Relaxed structures: WMo3S4Se4

Biaxial strain was applied to WMo3S4Se4 in the (0001) plane. Positive strain is tensile. Indices refer to the conventional cell of the ordered crystal (P3m1). The atoms and the rest of the lattice relaxed, so that the only stress is the imposed one.

WMo3S4Se4 (P3m1), -2% biaxial strain in the (0001) plane, relaxed in r2SCAN+D3(BJ) (VASP):
{"group": "P3m1", "cell": {"a": 3.17, "c": 25.563}, "sites": [["Mo", "1a", 0, 0, 0.8691], ["Mo", "1b", "1/3", "2/3", 0.1188], ["Mo", "1b", "1/3", "2/3", 0.6288], ["S", "1a", 0, 0, 0.0585], ["S", "1a", 0, 0, 0.5681], ["S", "1a", 0, 0, 0.6897], ["S", "1b", "1/3", "2/3", 0.8088], ["Se", "1a", 0, 0, 0.1859], ["Se", "1b", "1/3", "2/3", 0.3116], ["Se", "1b", "1/3", "2/3", 0.4458], ["Se", "1b", "1/3", "2/3", 0.9362], ["W", "1a", 0, 0, 0.3787]]}

WMo3S4Se4 (P3m1), -2% biaxial strain in the (0001) plane, relaxed in PBE+D3(BJ) (VASP):
{"group": "P3m1", "cell": {"a": 3.149, "c": 25.002}, "sites": [["Mo", "1a", 0, 0, 0.8691], ["Mo", "1b", "1/3", "2/3", 0.1188], ["Mo", "1b", "1/3", "2/3", 0.6286], ["S", "1a", 0, 0, 0.0567], ["S", "1a", 0, 0, 0.566], ["S", "1a", 0, 0, 0.6913], ["S", "1b", "1/3", "2/3", 0.8071], ["Se", "1a", 0, 0, 0.1882], ["Se", "1b", "1/3", "2/3", 0.309], ["Se", "1b", "1/3", "2/3", 0.4481], ["Se", "1b", "1/3", "2/3", 0.9386], ["W", "1a", 0, 0, 0.3785]]}

WMo3S4Se4 (P3m1), -1% biaxial strain in the (0001) plane, relaxed in r2SCAN+D3(BJ) (VASP):
{"group": "P3m1", "cell": {"a": 3.202, "c": 25.455}, "sites": [["Mo", "1a", 0, 0, 0.8691], ["Mo", "1b", "1/3", "2/3", 0.1188], ["Mo", "1b", "1/3", "2/3", 0.6288], ["S", "1a", 0, 0, 0.0587], ["S", "1a", 0, 0, 0.5682], ["S", "1a", 0, 0, 0.6895], ["S", "1b", "1/3", "2/3", 0.809], ["Se", "1a", 0, 0, 0.1858], ["Se", "1b", "1/3", "2/3", 0.3118], ["Se", "1b", "1/3", "2/3", 0.4455], ["Se", "1b", "1/3", "2/3", 0.9361], ["W", "1a", 0, 0, 0.3786]]}

WMo3S4Se4 (P3m1), -1% biaxial strain in the (0001) plane, relaxed in PBE+D3(BJ) (VASP):
{"group": "P3m1", "cell": {"a": 3.181, "c": 24.909}, "sites": [["Mo", "1a", 0, 0, 0.8692], ["Mo", "1b", "1/3", "2/3", 0.1188], ["Mo", "1b", "1/3", "2/3", 0.6286], ["S", "1a", 0, 0, 0.057], ["S", "1a", 0, 0, 0.5662], ["S", "1a", 0, 0, 0.691], ["S", "1b", "1/3", "2/3", 0.8073], ["Se", "1a", 0, 0, 0.188], ["Se", "1b", "1/3", "2/3", 0.3092], ["Se", "1b", "1/3", "2/3", 0.4478], ["Se", "1b", "1/3", "2/3", 0.9384], ["W", "1a", 0, 0, 0.3785]]}

WMo3S4Se4 (P3m1), +1% biaxial strain in the (0001) plane, relaxed in r2SCAN+D3(BJ) (VASP):
{"group": "P3m1", "cell": {"a": 3.267, "c": 25.25}, "sites": [["Mo", "1a", 0, 0, 0.8692], ["Mo", "1b", "1/3", "2/3", 0.1189], ["Mo", "1b", "1/3", "2/3", 0.6288], ["S", "1a", 0, 0, 0.0591], ["S", "1a", 0, 0, 0.5685], ["S", "1a", 0, 0, 0.6892], ["S", "1b", "1/3", "2/3", 0.8094], ["Se", "1a", 0, 0, 0.1855], ["Se", "1b", "1/3", "2/3", 0.3122], ["Se", "1b", "1/3", "2/3", 0.445], ["Se", "1b", "1/3", "2/3", 0.9358], ["W", "1a", 0, 0, 0.3786]]}

WMo3S4Se4 (P3m1), +1% biaxial strain in the (0001) plane, relaxed in PBE+D3(BJ) (VASP):
{"group": "P3m1", "cell": {"a": 3.245, "c": 24.727}, "sites": [["Mo", "1a", 0, 0, 0.8693], ["Mo", "1b", "1/3", "2/3", 0.1189], ["Mo", "1b", "1/3", "2/3", 0.6285], ["S", "1a", 0, 0, 0.0575], ["S", "1a", 0, 0, 0.5665], ["S", "1a", 0, 0, 0.6906], ["S", "1b", "1/3", "2/3", 0.8078], ["Se", "1a", 0, 0, 0.1877], ["Se", "1b", "1/3", "2/3", 0.3096], ["Se", "1b", "1/3", "2/3", 0.4472], ["Se", "1b", "1/3", "2/3", 0.938], ["W", "1a", 0, 0, 0.3784]]}

WMo3S4Se4 (P3m1), +2% biaxial strain in the (0001) plane, relaxed in r2SCAN+D3(BJ) (VASP):
{"group": "P3m1", "cell": {"a": 3.299, "c": 25.151}, "sites": [["Mo", "1a", 0, 0, 0.8692], ["Mo", "1b", "1/3", "2/3", 0.1189], ["Mo", "1b", "1/3", "2/3", 0.6287], ["S", "1a", 0, 0, 0.0593], ["S", "1a", 0, 0, 0.5685], ["S", "1a", 0, 0, 0.689], ["S", "1b", "1/3", "2/3", 0.8096], ["Se", "1a", 0, 0, 0.1854], ["Se", "1b", "1/3", "2/3", 0.3123], ["Se", "1b", "1/3", "2/3", 0.4448], ["Se", "1b", "1/3", "2/3", 0.9357], ["W", "1a", 0, 0, 0.3785]]}

WMo3S4Se4 (P3m1), +2% biaxial strain in the (0001) plane, relaxed in PBE+D3(BJ) (VASP):
{"group": "P3m1", "cell": {"a": 3.277, "c": 24.64}, "sites": [["Mo", "1a", 0, 0, 0.8693], ["Mo", "1b", "1/3", "2/3", 0.1189], ["Mo", "1b", "1/3", "2/3", 0.6285], ["S", "1a", 0, 0, 0.0577], ["S", "1a", 0, 0, 0.5667], ["S", "1a", 0, 0, 0.6904], ["S", "1b", "1/3", "2/3", 0.8081], ["Se", "1a", 0, 0, 0.1875], ["Se", "1b", "1/3", "2/3", 0.3099], ["Se", "1b", "1/3", "2/3", 0.4469], ["Se", "1b", "1/3", "2/3", 0.9378], ["W", "1a", 0, 0, 0.3783]]}

WMo3S4Se4 (P3m1), +2% biaxial strain in the (0001) plane, other dimensions held, relaxed in r2SCAN+D3(BJ) (VASP):
{"group": "P3m1", "cell": {"a": 3.299, "c": 25.352}, "sites": [["Mo", "1a", 0, 0, 0.8694], ["Mo", "1b", "1/3", "2/3", 0.1188], ["Mo", "1b", "1/3", "2/3", 0.6288], ["S", "1a", 0, 0, 0.0596], ["S", "1a", 0, 0, 0.5691], ["S", "1a", 0, 0, 0.6887], ["S", "1b", "1/3", "2/3", 0.8102], ["Se", "1a", 0, 0, 0.1847], ["Se", "1b", "1/3", "2/3", 0.3128], ["Se", "1b", "1/3", "2/3", 0.4442], ["Se", "1b", "1/3", "2/3", 0.9353], ["W", "1a", 0, 0, 0.3785]]}

WMo3S4Se4 (P3m1), +2% biaxial strain in the (0001) plane, other dimensions held, relaxed in PBE+D3(BJ) (VASP):
{"group": "P3m1", "cell": {"a": 3.277, "c": 24.817}, "sites": [["Mo", "1a", 0, 0, 0.8693], ["Mo", "1b", "1/3", "2/3", 0.1191], ["Mo", "1b", "1/3", "2/3", 0.6284], ["S", "1a", 0, 0, 0.0582], ["S", "1a", 0, 0, 0.567], ["S", "1a", 0, 0, 0.69], ["S", "1b", "1/3", "2/3", 0.8085], ["Se", "1a", 0, 0, 0.1872], ["Se", "1b", "1/3", "2/3", 0.3103], ["Se", "1b", "1/3", "2/3", 0.4464], ["Se", "1b", "1/3", "2/3", 0.9374], ["W", "1a", 0, 0, 0.3783]]}
